Orthorhombic InGaGe2O7 from first principles

InGaGe2O7 was derived from In2Ge2O7 (Fd-3m) by replacing 50% of the In by Ga in an ordered pattern.

Method
HSE06: hybrid DFT (our DFT code), gave the structure
r2SCAN: meta-GGA DFT (our DFT code), relaxed for itself
MACE-MPA-0: machine-learned potential, relaxed for itself

Computing times, on virtual CPUs of a shared AMD EPYC server
Method | k-points | One run
HSE06 (our DFT code) | 3×3×3 | 63 s on 2 CPUs
r2SCAN (our DFT code) | 4×4×4 | 60 s on 1 CPU
r2SCAN+D3(BJ) (our DFT code) | 4×4×4 | 39 s on 1 CPU
rMGGAC (VASP) | 4×4×4 | not given
MACE-MPA-0 | n/a | under 1 s on 1 CPU
One run is the wall time to compute the 22-atom cell from scratch, at fixed geometry with those k-points, plus any analysis of its bands, orbitals and charges, which differs between methods. Semilocal runs correct the energies, forces and stresses of HSE06 (our DFT code) for a coarse k-mesh, and a single run's time leaves them out.

A machine-learned potential finds that this structure, once disturbed, distorts and gains at least 24 meV per atom. A review of the runs doubts the band gap from rMGGAC (VASP), as the run may have ended in a false, metastable or unconverged electronic or spin state.

Structure
{"space_group": "Imma (No. 74)", "abc_angstrom": [6.751, 6.751, 9.612], "angles": [90, 90, 90], "sites": [["O", "4e", 0, 0.25, 0.3549], ["O", "16j", 0.2052, 0.5393, 0.1276], ["O", "4e", 0, 0.25, 0.6662], ["O", "4e", 0, 0.25, 0.0748], ["Ge", "4a", 0, 0, 0], ["Ge", "4d", 0.25, 0.25, 0.75], ["In", "4b", 0, 0, 0.5], ["Ga", "4c", 0.25, 0.25, 0.25]]}

In has 8 O at 2.19 to 2.35 Å; Ga has 8 O at 1.97 to 2.38 Å; Ge has 6 O at 1.83 to 1.87 Å.

Properties
Method | Band gap (eV) | Formation energy (eV/atom) | Volume per atom (Å³) | Harmonic-mean electron mass (m_e)
HSE06 | 2.88 | −1.621 | 9.96 | n/a
r2SCAN | 1.79 | −1.777 | 10.02 | 0.225
MACE-MPA-0 | n/a | −1.726 | 10.44 | n/a

In HSE06 the gap is indirect.

Stability
At 0 K, HSE06 finds it unstable, with imaginary vibration at the zone centre (down to 157i cm⁻¹).